Relaxed structures: HfSnS2Se2

In HfSnS2Se2, one Hf atom in 4 was replaced by Ti or La. All runs used one cell of 24 atoms, in which the atoms and the lattice relaxed.

Ti substituting for Hf in HfSnS2Se2 (Pm), 1 in 4, relaxed in PBE+D3(BJ) (VASP):
24
Lattice="-5.8904 0 6.4583 5.997 0 6.5616 -5.9437 7.2896 -0.0516" pbc="T T T"
S -1.43 1.822 1.131
Se -4.366 3.654 2.225
Se 1.537 0.065 2.315
Ti -0.236 1.822 3.238
Hf -6.136 5.508 3.181
S -1.452 0.078 4.309
S -1.452 3.567 4.309
Se 1.561 1.822 5.215
Se -4.33 5.457 5.239
Se -4.329 1.822 5.251
Sn -5.807 0 6.529
Sn -5.807 3.645 6.529
Sn 0.162 0.011 6.567
Sn 0.162 3.634 6.567
S -7.358 5.492 7.505
S -1.413 1.822 7.566
S -1.415 5.443 7.556
Se -4.313 7.28 8.735
Se -4.354 3.58 8.773
Hf -6.082 5.427 9.691
Hf -0.143 1.822 9.75
S -7.355 7.276 10.819
S -1.411 3.658 10.87
Se -4.277 5.478 11.749

La substituting for Hf in HfSnS2Se2 (Pm), 1 in 4, relaxed in PBE+D3(BJ) (VASP):
24
Lattice="-5.5049 0 6.5707 5.7305 0 6.7821 -5.6177 7.5844 -0.1057" pbc="T T T"
S -1.431 1.896 0.496
Se -3.907 3.77 2.219
Se 1.369 0.099 2.422
Hf -5.668 5.585 3.199
La -1.13 1.896 3.315
S -7.039 7.081 4.629
S -1.422 4.296 4.735
Se -3.841 1.896 5.286
Se 1.352 1.896 5.294
Se -3.923 5.724 5.372
Sn -10.884 7.582 6.541
Sn -5.266 3.795 6.646
Sn 0.215 0.023 6.769
Sn 0.215 3.769 6.769
S -6.827 5.681 7.705
S -1.247 1.896 7.84
S -1.209 5.696 7.81
Se 1.823 0.023 9.001
Se -4.136 3.693 8.993
Hf -5.555 5.791 9.876
Hf 0.072 1.896 10.007
S -1.227 0.069 10.997
S -1.227 3.723 10.997
Se -3.811 5.652 12.049
